Crystal record: Ba2LaRuS5O (I4mm)

Ba2LaRuS5O was derived from Ba2NdRuO6 (Fm-3m) by replacing Nd by La, then replacing 83.3% of the O by S in an ordered pattern.

The DFT code relaxed the cell in r2SCAN, with the DFT code's soft PAW datasets, plane waves to 500 eV, Gaussian smearing of 0.1 eV. A copy was also relaxed with PBEsol.

Computing times, on virtual CPUs of a shared AMD EPYC server
Method | k-points | One run
r2SCAN | 7×7×7 | 4.4 min on 1 CPU
PBEsol | 7×7×7 | 2.5 min on 1 CPU
r2SCAN+D3(BJ)-ATM | 7×7×7 | 2.6 min on 1 CPU
HSE06 | 7×7×7 | 1.7 min on 16 CPUs
HISS | 7×7×7 | 2.4 min on 16 CPUs
PBEsol+DMFT (w2dynamics) | 6×6×6 | not given
One run is the wall time to compute the 10-atom cell from scratch, at fixed geometry with those k-points, plus any analysis of its bands, orbitals and charges, which differs between methods. DMFT's k-points and times are for primitive cells, which can have fewer atoms, and one run covers its bands and all the iterations of its loop.

A machine-learned potential finds that this structure, once disturbed, distorts and gains at least 25 meV per atom. r2SCAN tends to overstate a metal's moments. The formation energy's elemental references include the S8 molecule. The density of states is a broadened average over interpolated bands, and can be 20% or more from the value at the Fermi level itself. Bulk Ba2LaRuS5O was computed with parallel spins. At its relaxed geometry under PBEsol, the lower of two antiparallel starts ends about 30 meV per magnetic atom lower, so the moment, gap and stability given are not the ground state's. That test may not hold for r2SCAN, which finds much larger moments.

Property | Method and value
Formation energy (eV/atom) | r2SCAN gives −1.743, PBEsol gives −1.526
Spin moment per atom (μB) | r2SCAN gives 0.29, PBEsol gives 0.22
Volume per atom (Å³) | r2SCAN gives 24.49, PBEsol gives 23.46
Density of states within 0.4 eV of E_F (states/eV per atom) | r2SCAN gives 0.40, PBEsol gives 0.62

It has no band gap in r2SCAN, and the states at the Fermi level are mainly S p. Dynamical mean-field theory (PBEsol+DMFT in w2dynamics; U = 4.8 eV and J = 0.62 eV on Ru d; a static U of 8 eV on O p and 3 eV on S p; no 4f states) describes the paramagnet at 600 K. Such results depend on U and J, and some true Mott insulators stay metals. The paramagnet is a bad metal, in which d electrons of Ru scatter too strongly to form quasiparticles, so it has no mass enhancement. It has unscreened d moments of up to 2.2 μB.

At 0 K, the machine-learned potential SevenNet-l3i5 finds it unstable, with imaginary vibration at the zone centre (down to 85i cm⁻¹).

The crystal is tetragonal (I4mm). Its primitive cell in POSCAR format:
Ba2LaRuS5O
1.0
0 4.62 5.1479
5.1479 0 5.1479
5.1479 4.62 0
S O Ru Ba La
5 1 1 2 1
Direct
0.7464 0.2536 0.2808
0.2808 0.7192 0.7464
0.2698 0.7302 0.2698
0.2808 0.2536 0.7464
0.7464 0.7192 0.2808
0.7251 0.2749 0.7251
0.5102 0.4898 0.5102
0.2408 0.2592 0.2408
0.7408 0.7592 0.7408
0.959 0.041 0.959